Relaxed structures from a DFT study of As on Y's site in YOF (R-3m)

They can include metastable forms and reference structures, such as a clean host or a free molecule. Learned potentials proposed many of the starting structures, and made any amorphous part.

A periodic cell (AsF22O22Y21, charge +2), relaxed in r2SCAN:
66
Lattice="7.5924 -6.5752 0 -7.5924 -2.1917 6.2998 -1.8981 -7.6711 -6.2998" pbc="T T T"
F -0.02 -8.798 -5.618
Y 3.706 -13.108 -4.751
Y 1.877 -9.854 -4.529
O -1.917 -7.633 -4.157
O 1.822 -7.618 -3.956
O 2.009 -14.162 -3.906
O 3.777 -11.103 -3.937
O -0.069 -10.908 -3.876
As -1.893 -7.668 -2.4
O 1.979 -9.868 -2.318
O 5.688 -9.821 -2.348
O 0.035 -13.17 -2.227
O -1.889 -9.361 -2.207
O -0.415 -6.842 -2.181
O -3.358 -6.828 -2.143
Y 5.693 -7.644 -1.778
Y -3.897 -10.979 -1.688
Y 0.128 -10.961 -1.653
Y 3.881 -10.926 -1.685
Y -5.672 -7.745 -1.686
Y 1.943 -7.736 -1.681
Y -0.054 -4.353 -1.69
F -1.918 -11.823 -0.879
F 1.733 -5.574 -0.908
F 2.075 -12.107 -0.847
F -5.709 -12.021 -0.682
F -7.55 -8.79 -0.685
F 3.795 -8.807 -0.69
F -0.046 -2.212 -0.691
F -4.057 -8.972 -0.542
F 0.295 -8.943 -0.521
F -1.877 -5.17 -0.545
F -1.881 -14.152 0.592
F 0.022 -11.219 0.675
F 5.674 -7.679 0.659
F -5.746 -7.577 0.677
F 2.042 -7.539 0.744
F 0.142 -4.364 0.702
F 3.664 -4.382 0.657
F -3.808 -11.101 0.804
F -1.912 -7.64 0.758
F -3.84 -4.352 0.778
Y -7.508 -8.728 1.578
Y 0.001 -2.283 1.6
Y -1.896 -12.074 1.743
Y -3.752 -8.757 1.724
Y 3.795 -8.764 1.741
Y -0.03 -8.706 1.718
Y -1.924 -5.512 1.74
Y -5.705 -5.472 1.787
Y 1.907 -5.465 1.835
O -1.865 -9.877 2.249
O 1.844 -9.836 2.266
O -3.835 -6.586 2.31
O 0.014 -6.528 2.305
O -7.602 -6.714 2.405
O -1.806 -3.255 2.36
O -3.786 -8.798 4.016
O -0.027 -8.716 4.038
O -1.955 -5.487 4.029
O -5.741 -5.446 4.021
O -3.846 -2.208 3.952
Y -3.858 -6.583 4.537
Y -0.03 -6.525 4.541
Y -5.737 -3.274 4.524
F -1.949 -7.639 5.62

A periodic cell (AsF22O22Y21), relaxed in r2SCAN:
66
Lattice="7.5924 -6.5752 0 -7.5924 -2.1917 6.2998 -1.8981 -7.6711 -6.2998" pbc="T T T"
F -0.057 -8.734 -5.601
Y 3.767 -13.121 -4.625
Y -1.896 -9.934 -4.569
Y 1.903 -9.838 -4.559
O 1.954 -14.201 -3.957
O 3.781 -10.987 -4.009
O 0.038 -10.945 -3.998
O 1.865 -7.628 -3.987
O -1.899 -7.692 -3.925
O 0.021 -13.142 -2.268
O -5.714 -9.86 -2.318
O -1.891 -9.907 -2.34
O 1.938 -9.842 -2.307
O 5.678 -9.834 -2.317
O -3.583 -6.603 -2.311
O -0.192 -6.615 -2.314
As -1.895 -7.584 -2.087
Y -3.795 -10.933 -1.73
Y 0.015 -10.924 -1.719
Y 3.831 -10.939 -1.715
Y -5.652 -7.684 -1.711
Y 1.88 -7.68 -1.716
Y 5.688 -7.649 -1.744
Y -0.044 -4.363 -1.712
F 1.98 -12.076 -0.755
F 1.821 -5.5 -0.761
F -1.915 -12.058 -0.671
F -5.72 -12.027 -0.665
F -7.556 -8.752 -0.688
F 3.8 -8.752 -0.678
F -0.029 -2.203 -0.688
F -3.961 -8.848 -0.608
F 0.179 -8.843 -0.597
F -1.893 -5.266 -0.585
F -1.885 -14.3 0.695
F -3.798 -10.988 0.734
F 0.009 -11.035 0.683
F -5.735 -7.614 0.708
F 1.968 -7.596 0.722
F 5.727 -7.639 0.699
F -3.859 -4.353 0.713
F 0.067 -4.367 0.727
F 3.767 -4.401 0.66
F -1.907 -7.648 0.849
Y -1.902 -12.049 1.731
Y 3.79 -8.759 1.741
Y -7.556 -8.729 1.685
Y -3.769 -8.74 1.72
Y -0.026 -8.73 1.714
Y -1.915 -5.497 1.73
Y -5.712 -5.452 1.754
Y 1.914 -5.469 1.773
O -1.887 -9.875 2.29
O 1.869 -9.832 2.292
O -7.604 -6.592 2.329
O -3.836 -6.552 2.309
O 0.023 -6.544 2.313
O -1.913 -3.287 2.28
O -3.8 -8.762 4.014
O -0.015 -8.739 4.027
O -5.723 -5.452 4.018
O -1.917 -5.472 4.02
Y -3.823 -6.558 4.556
Y -0.002 -6.545 4.557
Y -5.713 -3.269 4.555
F -1.913 -7.648 5.622

A periodic cell (AsF22O22Y21, charge -2), relaxed in r2SCAN:
66
Lattice="7.5924 -6.5752 0 -7.5924 -2.1917 6.2998 -1.8981 -7.6711 -6.2998" pbc="T T T"
F -0.057 -8.751 -5.591
Y 3.771 -13.141 -4.582
Y 1.925 -9.853 -4.577
Y -1.89 -9.926 -4.49
O 0.092 -10.957 -4.011
O 3.793 -10.962 -4.049
O -1.89 -7.695 -3.971
O -1.891 -10.173 -2.356
O 0.004 -13.163 -2.278
O 1.979 -9.874 -2.317
O 5.684 -9.779 -2.324
O -3.971 -6.583 -2.327
O 0.242 -6.554 -2.338
As -1.905 -6.884 -2.229
Y 3.865 -10.988 -1.768
Y -0.071 -4.405 -1.76
Y -3.787 -10.931 -1.722
Y 0.021 -10.935 -1.721
Y -5.711 -7.72 -1.72
Y 1.94 -7.72 -1.725
Y 5.698 -7.65 -1.74
F -5.751 -12.053 -0.663
F 1.881 -12.058 -0.67
F -7.595 -8.783 -0.673
F 3.842 -8.762 -0.653
F -0.024 -2.209 -0.694
F -1.883 -12.151 -0.615
F -3.997 -8.872 -0.606
F 0.197 -8.876 -0.616
F 1.928 -5.448 -0.65
F -1.895 -5.085 -0.42
F -1.886 -14.321 0.696
F -3.757 -11.015 0.674
F -0.03 -10.99 0.705
F -5.74 -7.631 0.714
F 1.921 -7.631 0.696
F 5.743 -7.646 0.711
F -3.921 -4.361 0.719
F 3.828 -4.4 0.68
F 0.097 -4.355 0.77
F -1.909 -7.62 0.859
Y -1.898 -12.073 1.735
Y 3.766 -8.781 1.733
Y -7.546 -8.742 1.739
Y -3.765 -8.746 1.689
Y -0.045 -8.733 1.68
Y -5.722 -5.45 1.733
Y -1.919 -5.493 1.781
Y 1.913 -5.472 1.754
O -5.646 -9.88 2.235
O -1.902 -9.861 2.279
O 1.836 -9.839 2.299
O -7.591 -6.551 2.277
O -3.844 -6.554 2.318
O 3.788 -6.6 2.276
O 0.014 -6.55 2.322
O -1.96 -3.294 2.269
O -3.784 -8.759 4.007
O -0.021 -8.745 4.016
O -5.73 -5.47 4.01
O -3.85 -2.227 3.983
O -1.922 -5.483 4.053
Y -3.842 -6.574 4.568
Y -0.002 -6.556 4.573
Y -5.739 -3.294 4.563
F -1.911 -7.664 5.623

A periodic cell (AsF22O22Y21, charge -1, atomic moments summing to 0.6 μB), relaxed in r2SCAN:
66
Lattice="7.5924 -6.5752 0 -7.5924 -2.1917 6.2998 -1.8981 -7.6711 -6.2998" pbc="T T T"
F -0.074 -8.732 -5.58
Y 3.744 -13.137 -4.616
Y 1.923 -9.85 -4.571
Y -1.892 -9.927 -4.504
O 0.08 -10.951 -4.012
O 3.803 -10.985 -4.019
O 1.93 -7.67 -4.047
O -1.895 -7.647 -3.92
O -1.896 -10.119 -2.356
O 0.01 -13.157 -2.279
O -5.737 -9.879 -2.319
O 1.965 -9.854 -2.311
O 5.683 -9.83 -2.319
O -3.854 -6.59 -2.323
O 0.118 -6.568 -2.335
As -1.915 -7.158 -2.133
Y 3.821 -10.953 -1.731
Y -3.791 -10.933 -1.726
Y 0.01 -10.932 -1.722
Y -5.693 -7.705 -1.724
Y 1.916 -7.695 -1.724
Y 5.698 -7.659 -1.746
Y -0.027 -4.376 -1.728
F 1.911 -12.059 -0.698
F -5.752 -12.04 -0.659
F -7.578 -8.77 -0.681
F 3.836 -8.754 -0.66
F 1.898 -5.453 -0.68
F -0.021 -2.206 -0.697
F -1.889 -12.136 -0.626
F -3.982 -8.86 -0.607
F 0.179 -8.86 -0.616
F -1.893 -5.159 -0.488
F -1.888 -14.33 0.702
F -3.768 -11.015 0.69
F -0.016 -11.004 0.702
F -5.738 -7.62 0.709
F 1.931 -7.62 0.697
F 5.758 -7.635 0.716
F -3.904 -4.36 0.712
F 3.815 -4.394 0.671
F -1.907 -7.628 0.838
F 0.082 -4.348 0.758
Y -1.899 -12.061 1.728
Y 3.772 -8.774 1.735
Y -7.522 -8.742 1.709
Y -3.76 -8.744 1.696
Y -0.037 -8.731 1.689
Y -5.722 -5.45 1.737
Y -1.918 -5.49 1.761
Y 1.907 -5.469 1.757
O -1.897 -9.871 2.285
O 1.849 -9.838 2.295
O -7.609 -6.577 2.305
O -3.84 -6.553 2.31
O 3.803 -6.575 2.289
O 0.014 -6.547 2.314
O -1.952 -3.291 2.264
O -3.788 -8.76 4.008
O -0.019 -8.745 4.018
O -5.725 -5.462 4.009
O -1.921 -5.478 4.041
Y -3.83 -6.568 4.558
Y -0.003 -6.554 4.564
Y -5.729 -3.28 4.559
F -1.915 -7.664 5.617

A periodic cell (AsF22O22Y21, charge +1, atomic moments summing to 0.8 μB), relaxed in r2SCAN:
66
Lattice="7.5924 -6.5752 0 -7.5924 -2.1917 6.2998 -1.8981 -7.6711 -6.2998" pbc="T T T"
F -0.039 -8.775 -5.622
Y 3.742 -13.129 -4.675
Y -1.897 -9.922 -4.654
Y 1.893 -9.853 -4.551
O 1.96 -14.192 -3.956
O 3.776 -11.047 -3.98
O -1.907 -7.652 -4.038
O 1.86 -7.634 -3.99
O -0.034 -10.926 -3.936
O 0.03 -13.15 -2.252
O 1.957 -9.865 -2.317
O 5.685 -9.843 -2.338
O -1.888 -9.543 -2.304
O -0.258 -6.762 -2.298
O -3.525 -6.734 -2.287
As -1.894 -7.679 -2.219
Y 5.688 -7.657 -1.768
Y 3.859 -10.958 -1.71
Y -3.851 -10.942 -1.712
Y 0.073 -10.932 -1.691
Y -5.662 -7.715 -1.709
Y 1.906 -7.717 -1.709
Y -0.052 -4.388 -1.709
F 2.013 -12.078 -0.796
F -1.915 -11.913 -0.808
F 1.787 -5.539 -0.823
F -5.704 -12.013 -0.683
F -7.558 -8.778 -0.69
F 3.8 -8.796 -0.689
F -0.04 -2.216 -0.697
F -3.995 -8.908 -0.583
F 0.222 -8.9 -0.563
F -1.888 -5.251 -0.586
F -1.881 -14.208 0.63
F 0.012 -11.13 0.679
F 5.701 -7.666 0.671
F -5.74 -7.602 0.683
F 1.99 -7.585 0.723
F -3.834 -4.361 0.748
F 0.091 -4.365 0.706
F 3.711 -4.38 0.659
F -3.796 -11.052 0.759
F -1.906 -7.65 0.805
Y -7.536 -8.744 1.633
Y -1.898 -12.068 1.733
Y -3.761 -8.753 1.715
Y 3.79 -8.765 1.733
Y -0.028 -8.722 1.714
Y -1.918 -5.509 1.73
Y -5.708 -5.473 1.765
Y 1.905 -5.47 1.792
O -1.877 -9.884 2.268
O 1.859 -9.843 2.274
O -3.834 -6.574 2.31
O 0.018 -6.538 2.307
O -1.844 -3.27 2.326
O -7.597 -6.66 2.362
O -3.795 -8.786 4.014
O -0.022 -8.733 4.029
O -5.733 -5.458 4.018
O -1.935 -5.475 4.022
O -3.829 -2.202 3.961
Y -3.837 -6.575 4.546
Y -0.014 -6.537 4.546
Y -5.724 -3.276 4.533
F -1.93 -7.648 5.628

A periodic cell (AsF22O22Y21, charge -1, atomic moments summing to 0.6 μB), relaxed in r2SCAN:
66
Lattice="7.5924 -6.5752 0 -7.5924 -2.1917 6.2998 -1.8981 -7.6711 -6.2998" pbc="T T T"
F -0.084 -8.713 -5.57
Y 3.748 -13.111 -4.63
Y -1.89 -9.942 -4.56
Y 1.925 -9.84 -4.563
O 0.066 -10.953 -4.027
O 3.801 -10.984 -3.998
O 1.928 -7.683 -4.033
O -1.94 -7.68 -3.911
O 0.185 -6.458 -2.351
O 0.01 -13.15 -2.277
O -1.861 -10.093 -2.348
O 1.944 -9.852 -2.302
O 5.671 -9.817 -2.303
O -3.777 -6.529 -2.291
As -2.383 -7.817 -2.116
Y -3.811 -10.947 -1.743
Y 0.044 -10.939 -1.716
Y 3.83 -10.912 -1.7
Y -5.717 -7.701 -1.713
Y 1.862 -7.653 -1.718
Y 5.684 -7.653 -1.735
Y -0.032 -4.401 -1.72
F 1.925 -12.069 -0.706
F -5.75 -12.024 -0.66
F -7.576 -8.759 -0.704
F -0.026 -2.186 -0.671
F -1.9 -12.134 -0.637
F 0.155 -8.845 -0.615
F 3.818 -8.752 -0.65
F 1.922 -5.42 -0.626
F -1.909 -5.254 -0.585
F -4.103 -8.899 -0.495
F -1.887 -14.345 0.718
F -3.767 -11.037 0.692
F -0.02 -10.991 0.683
F 1.935 -7.611 0.714
F 5.721 -7.629 0.7
F -3.886 -4.358 0.717
F 0.045 -4.364 0.74
F 3.828 -4.376 0.682
F -1.938 -7.654 0.835
F -5.784 -7.594 0.753
Y -1.91 -12.045 1.733
Y 3.771 -8.761 1.738
Y -0.046 -8.727 1.691
Y -1.928 -5.501 1.714
Y -7.552 -8.732 1.797
Y -3.786 -8.741 1.754
Y 1.903 -5.467 1.756
Y -5.74 -5.446 1.754
O -1.907 -9.866 2.298
O 1.843 -9.826 2.294
O -7.641 -6.528 2.304
O -3.848 -6.545 2.315
O 0.005 -6.545 2.308
O 3.817 -6.55 2.32
O -1.939 -3.289 2.257
O -3.8 -8.744 4.04
O -0.031 -8.741 4.02
O -5.727 -5.45 4.018
O -1.928 -5.464 4.017
O -3.841 -2.207 3.975
Y -3.835 -6.549 4.563
Y -0.01 -6.547 4.562
Y -5.736 -3.267 4.564
F -1.91 -7.636 5.621

A periodic cell (AsF44O44Y43, charge +2), relaxed in r2SCAN:
132
Lattice="-1.8981 -1.0959 12.5995 -11.3886 2.1917 -6.2998 3.7962 -10.9587 -6.2998" pbc="T T T"
O -7.58 -8.773 -10.469
As -7.58 -8.773 -8.718
O -7.58 -4.352 -8.656
O -6.109 -7.926 -8.513
Y -3.743 -8.863 -7.984
Y -5.737 -5.423 -7.987
F -3.961 -6.692 -7.192
F -1.899 -9.898 -7.002
F -9.435 -3.296 -6.996
F -7.576 -6.299 -6.891
F 0 -8.794 -5.659
F -1.968 -5.536 -5.687
F -7.569 -8.767 -5.601
F -3.697 -8.706 -5.598
F -5.577 -5.459 -5.607
F -9.564 -5.446 -5.595
F -7.631 -2.15 -5.571
F -9.471 1.087 -5.639
Y 1.839 -9.824 -4.758
Y -5.702 -9.842 -4.616
Y -7.561 -6.61 -4.613
Y -3.768 -6.576 -4.551
Y 0.007 -6.592 -4.565
Y -5.668 -3.303 -4.559
Y -7.573 -0.016 -4.57
Y -1.892 -9.869 -4.54
Y -9.464 -3.305 -4.531
O 1.902 -7.765 -3.977
O -5.652 -7.667 -4.025
O -1.841 -7.682 -3.988
O -7.575 -4.402 -4.028
O -3.759 -4.38 -3.987
O -5.665 -1.108 -4.023
O -9.571 -1.06 -3.936
O -5.681 -9.853 -2.311
O -1.887 -9.899 -2.281
O -7.552 -6.587 -2.302
O -3.746 -6.585 -2.305
O 0.05 -6.581 -2.277
O -9.432 -3.284 -2.265
O -5.669 -3.303 -2.293
O -1.861 -3.285 -2.309
O -7.526 -0.045 -2.345
O -3.762 -0.003 -2.311
O 2.343 -10.108 -2.209
O -11.371 0.49 -2.211
Y -9.461 -7.656 -1.791
Y -5.646 -7.667 -1.776
Y 0.01 -4.407 -1.773
Y -5.631 -1.125 -1.75
Y -1.868 -1.101 -1.807
Y -1.855 -7.689 -1.735
Y 1.969 -7.605 -1.689
Y -7.553 -4.412 -1.744
Y -3.756 -4.388 -1.735
Y -9.377 -1.1 -1.677
F 0.186 -8.873 -0.867
F -7.565 -8.771 -0.71
F -3.766 -8.766 -0.679
F -9.479 -5.496 -0.7
F -5.634 -5.477 -0.67
F -1.877 -5.485 -0.683
F -7.53 -2.176 -0.662
F -3.762 -2.202 -0.697
F 0.024 -2.198 -0.708
F -9.223 0.949 -0.596
F 0.033 -4.397 0.649
F -0.039 -10.894 0.701
F -9.468 -7.682 0.653
F -5.676 -7.676 0.654
F -1.804 -7.702 0.652
F -7.583 -4.447 0.704
F -3.725 -4.354 0.741
F -9.5 -1.197 0.686
F -5.601 -1.074 0.731
F -1.88 -1.1 0.651
Y -7.497 -8.732 1.548
Y 0.023 -2.291 1.552
Y -3.781 -8.779 1.737
Y 0.019 -8.764 1.74
Y -9.465 -5.485 1.717
Y -5.667 -5.478 1.745
Y -11.376 -2.206 1.728
Y -7.583 -2.191 1.735
Y -3.779 -2.194 1.728
Y -1.877 -5.492 1.755
O -1.908 -9.858 2.284
O 1.915 -9.849 2.271
O -7.562 -6.683 2.343
O -3.777 -6.598 2.273
O 0.007 -6.543 2.323
O -9.47 -3.306 2.286
O -5.688 -3.303 2.266
O -11.363 -0.018 2.264
O -7.584 0.003 2.264
O -5.762 -9.814 2.353
O -1.781 -3.254 2.358
O -3.684 0.059 2.361
O -3.788 -8.798 4.017
O 0.011 -8.758 3.987
O -5.704 -5.477 4.019
O -1.928 -5.484 4.024
O -11.391 -2.199 3.973
O -7.583 -2.185 4.002
O -3.834 -2.225 3.954
Y -1.889 -9.858 4.526
Y -9.488 -3.261 4.546
Y -11.364 0.001 4.504
Y -7.603 0.009 4.549
Y -3.804 -6.606 4.552
Y 0.014 -6.566 4.563
Y -5.716 -3.3 4.554
Y -1.975 -3.291 4.617
Y -3.818 -0.087 4.619
F 0.012 -4.212 5.417
F 0.02 -10.953 5.582
F -1.874 -7.681 5.619
F -7.645 -4.392 5.605
F -3.791 -4.37 5.6
F -9.493 -1.098 5.592
F -5.676 -1.106 5.616
F -2.123 -1.244 5.697
F 0.033 -6.555 6.965
F -1.851 -3.383 6.992
F -5.701 -3.317 6.958
F -7.635 0.008 7.005
Y -3.784 -4.391 8.017
Y -5.677 -1.103 8.019
Y -1.844 -1.075 7.978
O -3.769 -2.197 8.537
O -1.908 -5.533 8.565
O -1.871 -1.092 10.285

A periodic cell (AsF44O44Y43), relaxed in r2SCAN:
132
Lattice="-1.8981 -1.0959 12.5995 -11.3886 2.1917 -6.2998 3.7962 -10.9587 -6.2998" pbc="T T T"
O -7.585 -8.802 -10.213
O -5.884 -7.711 -8.617
O -7.584 -4.369 -8.612
As -7.584 -8.688 -8.384
Y -3.825 -8.808 -8
Y -5.723 -5.472 -8.005
F -1.915 -9.873 -6.977
F -3.865 -6.619 -7.037
F -9.461 -3.306 -6.969
F -7.581 -6.394 -6.888
F 0.001 -8.784 -5.609
F -3.749 -8.735 -5.577
F -9.532 -5.473 -5.573
F -5.632 -5.466 -5.579
F -1.922 -5.503 -5.623
F -7.571 -2.198 -5.605
F -9.525 1.11 -5.584
F -7.584 -8.768 -5.431
Y -5.712 -9.857 -4.581
Y 1.867 -9.844 -4.615
Y -7.58 -6.607 -4.569
Y -7.581 -0.016 -4.556
Y -1.899 -9.867 -4.536
Y -3.78 -6.576 -4.544
Y 0.005 -6.581 -4.545
Y -9.471 -3.313 -4.538
Y -5.679 -3.3 -4.548
O -5.657 -7.661 -3.986
O -1.87 -7.678 -3.981
O 1.899 -7.694 -3.994
O -7.576 -4.393 -3.995
O -3.773 -4.38 -3.982
O -9.461 -1.121 -4.011
O -5.678 -1.105 -4
O -5.689 -9.866 -2.281
O -1.877 -9.883 -2.268
O 2.106 -9.905 -2.314
O -7.582 -6.587 -2.277
O -3.765 -6.579 -2.273
O 0.028 -6.588 -2.265
O -9.477 -3.3 -2.266
O -5.678 -3.295 -2.272
O -1.88 -3.293 -2.278
O -11.38 -0.066 -2.345
O -7.567 -0.014 -2.31
O -3.786 -0.006 -2.277
Y -9.487 -7.672 -1.745
Y -5.673 -7.673 -1.74
Y -1.872 -7.685 -1.719
Y 1.947 -7.665 -1.701
Y -7.581 -4.394 -1.726
Y -3.777 -4.39 -1.72
Y 0.011 -4.401 -1.725
Y -9.49 -1.083 -1.713
Y -5.682 -1.105 -1.727
Y -1.88 -1.103 -1.74
F -7.58 -8.771 -0.678
F -3.783 -8.773 -0.672
F 0.082 -8.816 -0.733
F -9.485 -5.51 -0.664
F -5.683 -5.491 -0.675
F -1.882 -5.488 -0.666
F -7.569 -2.187 -0.667
F -3.768 -2.191 -0.665
F 0.012 -2.213 -0.681
F -9.329 1.005 -0.611
F -0.029 -10.928 0.722
F -9.484 -7.733 0.714
F -5.688 -7.681 0.693
F -1.866 -7.696 0.685
F -7.588 -4.399 0.694
F -3.797 -4.394 0.697
F 0.016 -4.407 0.699
F -9.494 -1.142 0.716
F -5.662 -1.089 0.711
F -1.846 -1.079 0.712
Y -7.547 -8.747 1.682
Y -9.482 -5.479 1.738
Y -5.687 -5.477 1.747
Y 0.011 -2.284 1.733
Y -11.382 -2.206 1.747
Y -7.593 -2.189 1.743
Y -3.79 -2.199 1.742
Y -3.794 -8.779 1.757
Y 0.002 -8.77 1.758
Y -1.899 -5.497 1.755
O -1.912 -9.864 2.313
O 1.88 -9.855 2.315
O -5.721 -9.847 2.327
O -7.578 -6.595 2.304
O -3.794 -6.592 2.298
O -0.005 -6.573 2.32
O -9.477 -3.301 2.302
O -5.695 -3.294 2.293
O -1.909 -3.31 2.283
O -11.383 -0.037 2.313
O -7.585 -0.001 2.299
O -3.754 0.02 2.332
O -3.814 -8.781 4.029
O -0.01 -8.768 4.027
O -5.699 -5.485 4.019
O -1.907 -5.487 4.027
O -11.381 -2.214 4.023
O -7.586 -2.19 4.024
O -3.806 -2.205 3.989
Y -1.912 -9.864 4.57
Y -3.803 -6.583 4.576
Y -0.001 -6.573 4.581
Y -9.481 -3.284 4.575
Y -5.69 -3.296 4.572
Y -1.884 -3.274 4.584
Y -11.381 -0.012 4.561
Y -7.586 0.001 4.57
Y -3.756 -0.042 4.6
F 0.001 -10.96 5.619
F -1.905 -7.681 5.634
F -7.595 -4.4 5.617
F -3.798 -4.384 5.625
F 0.004 -4.393 5.625
F -9.497 -1.093 5.632
F -5.668 -1.102 5.626
F -2.044 -1.189 5.689
F 0.008 -6.594 7.001
F -5.693 -3.297 6.991
F -1.881 -3.339 7.016
F -7.6 -0.001 7.004
Y -3.785 -4.384 8.044
Y -5.682 -1.102 8.048
Y -1.865 -1.091 8.018
O -1.901 -5.506 8.605
O -3.788 -2.197 8.596
O -1.885 -1.1 10.322

A periodic cell (AsF44O44Y43, charge -2), relaxed in r2SCAN:
132
Lattice="-1.8981 -1.0959 12.5995 -11.3886 2.1917 -6.2998 3.7962 -10.9587 -6.2998" pbc="T T T"
O -7.593 -8.778 -10.296
O -5.454 -7.649 -8.659
As -7.605 -7.977 -8.555
O -7.591 -4.304 -8.629
Y -5.754 -5.514 -8.07
Y -3.776 -8.819 -8.016
F -1.873 -9.887 -6.968
F -9.466 -3.294 -6.963
F -3.759 -6.565 -6.949
F -7.582 -6.189 -6.729
F -0.008 -8.768 -5.61
F -3.743 -8.73 -5.577
F -9.591 -5.457 -5.556
F -1.877 -5.471 -5.586
F -7.549 -2.211 -5.625
F -9.517 1.114 -5.596
F -5.582 -5.459 -5.548
F -7.587 -8.744 -5.41
Y -5.719 -9.848 -4.607
Y 1.856 -9.834 -4.581
Y -5.674 -3.314 -4.563
Y -7.564 -0.018 -4.577
Y -1.907 -9.871 -4.55
Y -7.584 -6.601 -4.532
Y -3.77 -6.569 -4.549
Y 0.002 -6.568 -4.54
Y -9.483 -3.302 -4.549
O -5.651 -7.654 -3.974
O -1.871 -7.677 -3.974
O 1.873 -7.653 -4.038
O -7.583 -4.388 -3.996
O -3.756 -4.373 -3.969
O -9.426 -1.116 -4.047
O -5.659 -1.118 -4.014
O -11.387 -0.284 -2.371
O -5.694 -9.863 -2.288
O -1.909 -9.882 -2.279
O 1.706 -9.87 -2.337
O -7.587 -6.582 -2.259
O -3.761 -6.576 -2.26
O 0.029 -6.583 -2.262
O -9.488 -3.297 -2.283
O -5.679 -3.3 -2.281
O -1.875 -3.286 -2.265
O -7.54 -0.026 -2.329
O -3.779 -0.008 -2.283
Y 1.971 -7.701 -1.755
Y -9.496 -7.665 -1.727
Y -5.672 -7.675 -1.731
Y -1.859 -7.688 -1.714
Y -7.594 -4.38 -1.729
Y -3.773 -4.389 -1.721
Y 0.023 -4.396 -1.704
Y -9.501 -1.065 -1.73
Y -5.683 -1.11 -1.742
Y -1.871 -1.097 -1.726
F -7.57 -8.765 -0.684
F -3.789 -8.776 -0.677
F -0.021 -8.778 -0.659
F -9.498 -5.484 -0.681
F -5.69 -5.487 -0.688
F -1.874 -5.48 -0.66
F -7.582 -2.194 -0.69
F -3.777 -2.193 -0.679
F 0.011 -2.204 -0.683
F -9.289 0.991 -0.608
F -0.041 -10.927 0.731
F -9.491 -7.695 0.67
F -5.676 -7.674 0.684
F -1.905 -7.67 0.705
F -7.599 -4.374 0.663
F -3.815 -4.403 0.671
F 0.014 -4.394 0.716
F -9.506 -1.135 0.712
F -5.713 -1.112 0.671
F -1.866 -1.072 0.696
Y -3.789 -8.78 1.748
Y -7.543 -8.74 1.72
Y -9.493 -5.5 1.739
Y -5.692 -5.475 1.734
Y -11.381 -2.202 1.748
Y -7.61 -2.191 1.725
Y -3.812 -2.197 1.726
Y -0.007 -8.753 1.752
Y -1.909 -5.476 1.764
Y 0.007 -2.244 1.797
O -5.647 -9.898 2.242
O -7.568 -6.542 2.239
O -1.908 -9.867 2.314
O 1.869 -9.844 2.325
O -3.801 -6.583 2.301
O -0.025 -6.559 2.327
O -9.485 -3.287 2.285
O -5.718 -3.297 2.277
O -1.952 -3.299 2.25
O -11.388 -0.027 2.313
O -7.6 -0.001 2.285
O -3.83 -0.024 2.258
O -3.787 -8.776 4.02
O -0.015 -8.758 4.031
O -5.708 -5.491 4.002
O -1.921 -5.478 4.032
O -11.376 -2.197 4.034
O -7.59 -2.189 4.009
O -3.834 -2.225 3.974
Y -1.9 -9.862 4.572
Y -3.82 -6.581 4.577
Y -0.012 -6.553 4.583
Y -9.481 -3.283 4.569
Y -5.702 -3.313 4.56
Y -1.883 -3.258 4.579
Y -3.809 -0.061 4.59
Y -11.387 0 4.573
Y -7.598 -0.002 4.557
F -0.01 -10.952 5.614
F -1.91 -7.673 5.633
F -7.585 -4.403 5.612
F -3.819 -4.394 5.634
F -9.489 -1.083 5.625
F -5.693 -1.133 5.627
F 0.003 -4.446 5.68
F -2.093 -1.211 5.707
F -0.007 -6.595 7.007
F -5.683 -3.306 6.995
F -1.882 -3.348 7.021
F -7.549 -0.018 6.969
Y -5.673 -1.104 8.044
Y -1.864 -1.077 8
Y -3.771 -4.379 8.053
O -1.89 -5.491 8.634
O -3.777 -2.193 8.601
O -1.886 -1.088 10.324
